Relaxed structures: Sc2InN3

One point defect at a time was put into Sc2InN3: Sc vacancy (site 3 of 3); F interstitial. The perfect cell has 36 atoms. Its lattice was held, and the atoms relaxed.

A neutral F interstitial in Sc2InN3 (P-3m1), 36-atom cell, relaxed in PBEsol (Quantum ESPRESSO):
{"group": "P31m", "cell": {"a": 5.571, "c": 15.529}, "sites": [["F", "1a", 0, 0, 0.1836], ["In", "1a", 0, 0, 0.3371], ["In", "2b", "1/3", "2/3", 0.3412], ["In", "3c", 0, 0.6664, 0.6699], ["N", "1a", 0, 0, 0.0498], ["N", "1a", 0, 0, 0.584], ["N", "2b", "1/3", "2/3", 0.0859], ["N", "2b", "1/3", "2/3", 0.5837], ["N", "3c", 0, 0.3322, 0.7564], ["N", "3c", 0, 0.3603, 0.2555], ["N", "3c", 0, 0.6612, 0.9143], ["N", "3c", 0, 0.6699, 0.428], ["Sc", "1a", 0, 0, 0.8346], ["Sc", "2b", "1/3", "2/3", 0.8349], ["Sc", "3c", 0, 0.3326, 0.5049], ["Sc", "3c", 0, 0.3339, 0.9972], ["Sc", "3c", 0, 0.6447, 0.1696]]}
